Tetragonal CoNi3Ag2Al6 from first principles

This crystal was derived from Co2AgAl3 (P4/mmm) by replacing 75% of the Co by Ni in an ordered pattern.

Method
The geometry is from r2SCAN (500 eV cutoff) under symmetry constraints. Values from the hybrid HISS and the machine-learned potential MACE-MPA-0 follow a separate relaxation.

Computing times, on virtual CPUs of a shared AMD EPYC server
Method | k-points | One run
r2SCAN | 8×8×8 | 2 min on 1 CPU
HISS | 8×8×8 | 4.8 min on 12 CPUs
MACE-MPA-0 | n/a | under 1 s on 1 CPU
One run is the wall time to compute the 12-atom cell from scratch, at fixed geometry with those k-points, plus any analysis of its bands, orbitals and charges, which differs between methods.

The properties listed below are for a state with no moment on Co or Ni. HISS tends to make a metal's bands too wide and its moments too large, so a GGA is often nearer to measurement. HISS is a doubly range-separated hybrid on PBE, with exact exchange only at middle range. The density of states is a broadened average over interpolated bands, and can be 20% or more from the value at the Fermi level itself.

Structure
The crystal is tetragonal, I4mm (No. 107), with a = 4.050 Å, c = 19.219 Å. Its sites are Al 4b (0, 1/2, 0.2507), 4b (0, 1/2, 0.1022), 4b (0, 1/2, 0.3969); Ni 2a (0, 0, 0.1746), 2a (0, 0, 0.6754), 2a (0, 0, 0.3245); Co 2a (0, 0, 0.8265); Ag 2a (0, 0, 0.9986), 2a (0, 0, 0.5008).

Properties
Property | Method and value
Formation energy (eV/atom) | r2SCAN gives −0.426, MACE-MPA-0 gives −0.437
Volume per atom (Å³) | r2SCAN gives 13.13, HISS gives 13.07, MACE-MPA-0 gives 13.35
Bulk modulus (GPa) | r2SCAN gives 144, MACE-MPA-0 gives 130
Density of states within 0.4 eV of E_F (states/eV per atom) | r2SCAN gives 0.42, HISS gives 0.29

It has no band gap in r2SCAN, and the states at the Fermi level are mainly Co d, Ni d and Al p. It has none in HISS either. The force field EAM has no result, as it relaxes the crystal to another structure.

Stability
At 0 K, PBEsol in a DFT program finds no imaginary vibration at the zone centre. Its r2SCAN energy of mixing from Co2AgAl3 and Ni2AgAl3 in the P4/mmm structure is +10 meV/atom.